Relaxed structures: NbMo3

Films of NbMo3 with (0001) faces were cut to different thicknesses. Each has the bulk's composition, and bare surfaces. Indices refer to the conventional cell of the ordered crystal (R-3m). On the cubic axes of the simpler crystal in which Nb and Mo aren't told apart, (0001) is of the type {111}. The in-plane lattice was held at the bulk's, and all atoms relaxed.

NbMo3 (R-3m), relaxed in r2SCAN (VASP):
{"group": "R-3m", "cell": {"a": 8.991, "c": 2.771}, "sites": [["Mo", "9d", 0, 0.5, 0.5], ["Nb", "3b", 0, 0, 0.5]]}

The (0001) surface of NbMo3 (R-3m), 3.7 Å film, relaxed in r2SCAN (VASP):
16
Lattice="8.9908 0 0 -4.4954 7.7862 0 0 0 15.7453" pbc="T T F"
Nb 0 5.191 6.702
Mo 2.72 1.57 6.807
Mo 6.271 1.57 6.807
Mo 4.495 4.646 6.807
Nb 0 0 6.912
Mo 4.495 0.124 7.792
Mo 2.355 3.831 7.792
Mo 6.636 3.831 7.792
Mo 0 2.471 7.954
Mo -2.355 6.551 7.954
Mo 2.355 6.551 7.954
Nb 4.495 2.595 8.833
Mo 1.775 1.025 8.939
Mo 7.215 1.025 8.939
Mo 4.495 5.736 8.939
Nb 0 5.191 9.043

The (0001) surface of NbMo3 (R-3m), 3.7 Å film, relaxed in PBEsol (GPAW):
16
Lattice="8.9191 0 0 -4.4595 7.7241 0 0 0 15.7453" pbc="T T F"
Nb 0 5.149 6.697
Mo 2.695 1.556 6.81
Mo 6.224 1.556 6.81
Mo 4.46 4.612 6.81
Nb 0 0 6.941
Mo 4.46 0.104 7.787
Mo 2.319 3.81 7.787
Mo 6.6 3.81 7.787
Mo 0 2.471 7.958
Mo -2.319 6.489 7.958
Mo 2.319 6.489 7.958
Nb 4.46 2.575 8.804
Mo 1.764 1.019 8.935
Mo 7.155 1.019 8.935
Mo 4.46 5.687 8.935
Nb 0 5.149 9.048

The (0001) surface of NbMo3 (R-3m), 4.6 Å film, relaxed in r2SCAN (VASP):
20
Lattice="8.9908 0 0 -4.4954 7.7862 0 0 0 16.6604" pbc="T T F"
Mo 2.287 1.32 6.746
Mo 6.704 1.32 6.746
Mo 4.495 5.145 6.746
Nb 0 5.191 6.675
Nb 0 0 7.431
Mo -2.24 3.898 7.537
Mo 2.24 3.898 7.537
Mo 0 7.777 7.537
Mo 0 2.595 8.33
Nb 4.495 2.595 8.33
Mo -2.248 6.489 8.33
Mo 2.248 6.489 8.33
Mo 2.24 1.293 9.123
Mo 6.751 1.293 9.123
Mo 4.495 5.2 9.123
Nb 0 5.191 9.23
Mo 4.495 0.045 9.915
Mo 2.287 3.87 9.915
Mo 6.704 3.87 9.915
Nb 0 0 9.986

The (0001) surface of NbMo3 (R-3m), 4.6 Å film, relaxed in PBEsol (GPAW):
20
Lattice="8.9191 0 0 -4.4595 7.7241 0 0 0 16.6604" pbc="T T F"
Nb 0 5.149 6.681
Mo 2.262 1.306 6.755
Mo 6.657 1.306 6.755
Mo 4.46 5.112 6.755
Nb 0 0 7.442
Mo -2.224 3.865 7.534
Mo 2.224 3.865 7.534
Mo 0 7.718 7.534
Mo 0 2.575 8.33
Nb 4.46 2.575 8.33
Mo -2.23 6.437 8.33
Mo 2.23 6.437 8.33
Mo 2.224 1.284 9.127
Mo 6.695 1.284 9.127
Mo 4.46 5.156 9.127
Nb 0 5.149 9.218
Mo 4.46 0.037 9.905
Mo 2.262 3.843 9.905
Mo 6.657 3.843 9.905
Nb 0 0 9.979

The (0001) surface of NbMo3 (R-3m), 5.5 Å film, relaxed in r2SCAN (VASP):
24
Lattice="8.9908 0 0 -4.4954 7.7862 0 0 0 17.5754" pbc="T T F"
Nb 0 5.191 6.621
Mo 2.347 1.355 6.817
Mo 6.643 1.355 6.817
Mo 4.495 5.076 6.817
Nb 0 0 7.421
Mo -2.172 3.937 7.526
Mo 2.172 3.937 7.526
Mo 0 7.699 7.526
Nb 4.495 2.595 8.086
Mo 0 2.582 8.288
Mo -2.259 6.495 8.288
Mo 2.259 6.495 8.288
Mo 2.236 1.291 9.287
Mo 6.754 1.291 9.287
Mo 4.495 5.204 9.287
Nb 0 5.191 9.49
Mo 4.495 0.087 10.05
Mo 2.323 3.85 10.05
Mo 6.668 3.85 10.05
Nb 0 0 10.154
Mo 0 2.711 10.759
Mo -2.148 6.431 10.759
Mo 2.148 6.431 10.759
Nb 4.495 2.595 10.954

The (0001) surface of NbMo3 (R-3m), 5.5 Å film, relaxed in PBEsol (GPAW):
24
Lattice="8.9191 0 0 -4.4595 7.7241 0 0 0 17.5754" pbc="T T F"
Nb 0 5.149 6.646
Mo 2.307 1.332 6.831
Mo 6.612 1.332 6.831
Mo 4.46 5.06 6.831
Nb 0 0 7.426
Mo -2.164 3.9 7.537
Mo 2.164 3.9 7.537
Mo 0 7.649 7.537
Nb 4.46 2.575 8.111
Mo 0 2.558 8.273
Mo -2.244 6.445 8.273
Mo 2.244 6.445 8.273
Mo 2.216 1.279 9.303
Mo 6.703 1.279 9.303
Mo 4.46 5.166 9.303
Nb 0 5.149 9.464
Mo 4.46 0.075 10.039
Mo 2.295 3.824 10.039
Mo 6.624 3.824 10.039
Nb 0 0 10.149
Mo 0 2.664 10.745
Mo -2.152 6.392 10.745
Mo 2.152 6.392 10.745
Nb 4.46 2.575 10.929
